Relaxed structures: SrCa3O4

In SrCa3O4, every Sr atom was replaced by Ba or Pb. Each began in the structure of SrCa3O4, and the atoms and the lattice relaxed within its symmetry.

SrCa3O4 (Pm-3m), relaxed in HSE06 (VASP):
{"group": "Pm-3m", "cell": {"a": 4.911}, "sites": [["Ca", "3c", 0, 0.5, 0.5], ["O", "1b", 0.5, 0.5, 0.5], ["O", "3d", 0, 0, 0.5], ["Sr", "1a", 0, 0, 0]]}

SrCa3O4 (Pm-3m), relaxed in PBEsol (Quantum ESPRESSO):
{"group": "Pm-3m", "cell": {"a": 4.872}, "sites": [["Ca", "3c", 0, 0.5, 0.5], ["O", "1b", 0.5, 0.5, 0.5], ["O", "3d", 0, 0, 0.5], ["Sr", "1a", 0, 0, 0]]}

SrCa3O4 (Pm-3m), relaxed in r2SCAN (VASP):
{"group": "Pm-3m", "cell": {"a": 4.914}, "sites": [["Ca", "3c", 0, 0.5, 0.5], ["O", "1b", 0.5, 0.5, 0.5], ["O", "3d", 0, 0, 0.5], ["Sr", "1a", 0, 0, 0]]}

SrCa3O4 (Pm-3m), relaxed in WC (GPAW):
{"group": "Pm-3m", "cell": {"a": 4.88}, "sites": [["Ca", "3c", 0, 0.5, 0.5], ["O", "1b", 0.5, 0.5, 0.5], ["O", "3d", 0, 0, 0.5], ["Sr", "1a", 0, 0, 0]]}

SrCa3O4 (Pm-3m), relaxed in rSCAN (GPAW):
{"group": "Pm-3m", "cell": {"a": 4.903}, "sites": [["Ca", "3c", 0, 0.5, 0.5], ["O", "1b", 0.5, 0.5, 0.5], ["O", "3d", 0, 0, 0.5], ["Sr", "1a", 0, 0, 0]]}

SrCa3O4 (Pm-3m), relaxed in SCAN+rVV10 (VASP):
{"group": "Pm-3m", "cell": {"a": 4.897}, "sites": [["Ca", "3c", 0, 0.5, 0.5], ["O", "1b", 0.5, 0.5, 0.5], ["O", "3d", 0, 0, 0.5], ["Sr", "1a", 0, 0, 0]]}

SrCa3O4 (Pm-3m), relaxed in PBEsol+D3 (SIESTA):
{"group": "Pm-3m", "cell": {"a": 4.853}, "sites": [["Ca", "3c", 0, 0.5, 0.5], ["O", "1b", 0.5, 0.5, 0.5], ["O", "3d", 0, 0, 0.5], ["Sr", "1a", 0, 0, 0]]}

BaCa3O4 (Pm-3m), unstable to distortion according to a learned potential, relaxed in PBEsol (Quantum ESPRESSO):
{"group": "Pm-3m", "cell": {"a": 5.028}, "sites": [["Ba", "1a", 0, 0, 0], ["Ca", "3c", 0, 0.5, 0.5], ["O", "1b", 0.5, 0.5, 0.5], ["O", "3d", 0, 0, 0.5]]}

BaCa3O4 (Pm-3m), unstable to distortion according to a learned potential, relaxed in WC (GPAW):
{"group": "Pm-3m", "cell": {"a": 5.033}, "sites": [["Ba", "1a", 0, 0, 0], ["Ca", "3c", 0, 0.5, 0.5], ["O", "1b", 0.5, 0.5, 0.5], ["O", "3d", 0, 0, 0.5]]}

BaCa3O4 (Pm-3m), unstable to distortion according to a learned potential, relaxed in rSCAN (GPAW):
{"group": "Pm-3m", "cell": {"a": 5.059}, "sites": [["Ba", "1a", 0, 0, 0], ["Ca", "3c", 0, 0.5, 0.5], ["O", "1b", 0.5, 0.5, 0.5], ["O", "3d", 0, 0, 0.5]]}

BaCa3O4 (Pm-3m), unstable to distortion according to a learned potential, relaxed in SCAN+rVV10 (VASP):
{"group": "Pm-3m", "cell": {"a": 5.042}, "sites": [["Ba", "1a", 0, 0, 0], ["Ca", "3c", 0, 0.5, 0.5], ["O", "1b", 0.5, 0.5, 0.5], ["O", "3d", 0, 0, 0.5]]}

BaCa3O4 (Pm-3m), unstable to distortion according to a learned potential, relaxed in PBEsol+D3 (SIESTA):
{"group": "Pm-3m", "cell": {"a": 5.0}, "sites": [["Ba", "1a", 0, 0, 0], ["Ca", "3c", 0, 0.5, 0.5], ["O", "1b", 0.5, 0.5, 0.5], ["O", "3d", 0, 0, 0.5]]}

PbCa3O4 (Pm-3m), relaxed in PBEsol (Quantum ESPRESSO):
{"group": "Pm-3m", "cell": {"a": 4.898}, "sites": [["Ca", "3c", 0, 0.5, 0.5], ["O", "1b", 0.5, 0.5, 0.5], ["O", "3d", 0, 0, 0.5], ["Pb", "1a", 0, 0, 0]]}

PbCa3O4 (Pm-3m), relaxed in r2SCAN (VASP):
{"group": "Pm-3m", "cell": {"a": 4.936}, "sites": [["Ca", "3c", 0, 0.5, 0.5], ["O", "1b", 0.5, 0.5, 0.5], ["O", "3d", 0, 0, 0.5], ["Pb", "1a", 0, 0, 0]]}

PbCa3O4 (Pm-3m), relaxed in WC (GPAW):
{"group": "Pm-3m", "cell": {"a": 4.902}, "sites": [["Ca", "3c", 0, 0.5, 0.5], ["O", "1b", 0.5, 0.5, 0.5], ["O", "3d", 0, 0, 0.5], ["Pb", "1a", 0, 0, 0]]}

PbCa3O4 (Pm-3m), relaxed in rSCAN (GPAW):
{"group": "Pm-3m", "cell": {"a": 4.924}, "sites": [["Ca", "3c", 0, 0.5, 0.5], ["O", "1b", 0.5, 0.5, 0.5], ["O", "3d", 0, 0, 0.5], ["Pb", "1a", 0, 0, 0]]}

PbCa3O4 (Pm-3m), relaxed in SCAN+rVV10 (VASP):
{"group": "Pm-3m", "cell": {"a": 4.915}, "sites": [["Ca", "3c", 0, 0.5, 0.5], ["O", "1b", 0.5, 0.5, 0.5], ["O", "3d", 0, 0, 0.5], ["Pb", "1a", 0, 0, 0]]}

PbCa3O4 (Pm-3m), relaxed in PBEsol+D3 (SIESTA):
{"group": "Pm-3m", "cell": {"a": 4.887}, "sites": [["Ca", "3c", 0, 0.5, 0.5], ["O", "1b", 0.5, 0.5, 0.5], ["O", "3d", 0, 0, 0.5], ["Pb", "1a", 0, 0, 0]]}

BaCa3O4 (Pm-3m), held on the lattice of SrCa3O4, relaxed in HSE06 (VASP):
{"group": "Pm-3m", "cell": {"a": 4.912}, "sites": [["Ba", "1a", 0, 0, 0], ["Ca", "3c", 0, 0.5, 0.5], ["O", "1b", 0.5, 0.5, 0.5], ["O", "3d", 0, 0, 0.5]]}

BaCa3O4 (Pm-3m), held on the lattice of SrCa3O4, relaxed in PBEsol (Quantum ESPRESSO):
{"group": "Pm-3m", "cell": {"a": 4.872}, "sites": [["Ba", "1a", 0, 0, 0], ["Ca", "3c", 0, 0.5, 0.5], ["O", "1b", 0.5, 0.5, 0.5], ["O", "3d", 0, 0, 0.5]]}

BaCa3O4 (Pm-3m), held on the lattice of SrCa3O4, relaxed in r2SCAN (VASP):
{"group": "Pm-3m", "cell": {"a": 4.914}, "sites": [["Ba", "1a", 0, 0, 0], ["Ca", "3c", 0, 0.5, 0.5], ["O", "1b", 0.5, 0.5, 0.5], ["O", "3d", 0, 0, 0.5]]}

BaCa3O4 (Pm-3m), held on the lattice of SrCa3O4, relaxed in WC (GPAW):
{"group": "Pm-3m", "cell": {"a": 4.88}, "sites": [["Ba", "1a", 0, 0, 0], ["Ca", "3c", 0, 0.5, 0.5], ["O", "1b", 0.5, 0.5, 0.5], ["O", "3d", 0, 0, 0.5]]}

BaCa3O4 (Pm-3m), held on the lattice of SrCa3O4, relaxed in rSCAN (GPAW):
{"group": "Pm-3m", "cell": {"a": 4.903}, "sites": [["Ba", "1a", 0, 0, 0], ["Ca", "3c", 0, 0.5, 0.5], ["O", "1b", 0.5, 0.5, 0.5], ["O", "3d", 0, 0, 0.5]]}

BaCa3O4 (Pm-3m), held on the lattice of SrCa3O4, relaxed in SCAN+rVV10 (VASP):
{"group": "Pm-3m", "cell": {"a": 4.897}, "sites": [["Ba", "1a", 0, 0, 0], ["Ca", "3c", 0, 0.5, 0.5], ["O", "1b", 0.5, 0.5, 0.5], ["O", "3d", 0, 0, 0.5]]}

BaCa3O4 (Pm-3m), held on the lattice of SrCa3O4, relaxed in PBEsol+D3 (SIESTA):
{"group": "Pm-3m", "cell": {"a": 4.853}, "sites": [["Ba", "1a", 0, 0, 0], ["Ca", "3c", 0, 0.5, 0.5], ["O", "1b", 0.5, 0.5, 0.5], ["O", "3d", 0, 0, 0.5]]}
